Monoclinic Y4GaPS2 from first principles

The starting structure is a calculated one from the Alexandria database (agm004855070).

How was it computed?
We optimised the atoms and lattice with plane-wave r2SCAN in our DFT code, keeping the symmetry. For comparison we relaxed it with PBEsol (our DFT code).

Computing times, on virtual CPUs of a shared AMD EPYC server
Method | k-points | One run
r2SCAN (our DFT code) | 6×11×6 | 97 s on 1 CPU
PBEsol (our DFT code) | 6×11×6 | 61 s on 1 CPU
r2SCAN-L (VASP) | 6×11×6 | not given
r2SCAN+SOC (our DFT code) | 6×11×6 | 64 s on 4 CPUs
HSE06 (our DFT code) | 5×9×5 | 41 s on 6 CPUs
HISS+SOC (our DFT code) | 5×9×5 | 2.6 min on 16 CPUs
One run is the wall time to compute the 8-atom cell from scratch, at fixed geometry with those k-points, plus any analysis of its bands, orbitals and charges, which differs between methods.

The formation energy's elemental references include orthorhombic P and the S8 molecule. The resistivity is only the part that phonons cause in a perfect, ordered crystal, by the Boltzmann equation with harmonic phonons and no thermal expansion. In tests, half of 74 compounds measured 1.1 to 2 times r2SCAN's value, or 1.2 to 2.1 times PBEsol's, in part from their defects. A quarter measured more, carbides often several times as much, and a few about a third less than was computed. The mean over directions is the inverse of the mean conductivity, and is near a polycrystal's value.

Where are the atoms?
The crystal is monoclinic (P2/m). Its primitive cell in extended XYZ format, in Å:
8
Lattice="6.9975 0 -0.001 0 3.937 0 -2.2664 0 6.6347" pbc="T T T"
P 3.499 1.968 0
S -1.133 1.968 3.317
S 2.366 0 3.317
Ga 0 0 0
Y 0.057 0 5.025
Y 4.674 0 1.608
Y 1.214 1.968 1.668
Y 3.517 1.968 4.966

What does the calculation predict?
Property | Method and value
Formation energy (eV/atom) | r2SCAN gives −1.813, PBEsol gives −1.646
Volume per atom (Å³) | r2SCAN gives 22.85, PBEsol gives 21.85
Resistivity from phonons at 300 K (mean over directions), in μΩ cm | r2SCAN gives 31.7, PBEsol gives 32.2
Bulk modulus (GPa) | PBEsol gives 85

It has no band gap in r2SCAN, and the states at the Fermi level are mainly Y d and Ga p. It has none in HSE06 or HISS+SOC either.

What is known of its stability?
At 0 K, r2SCAN finds no imaginary vibration in a supercell of 96 atoms.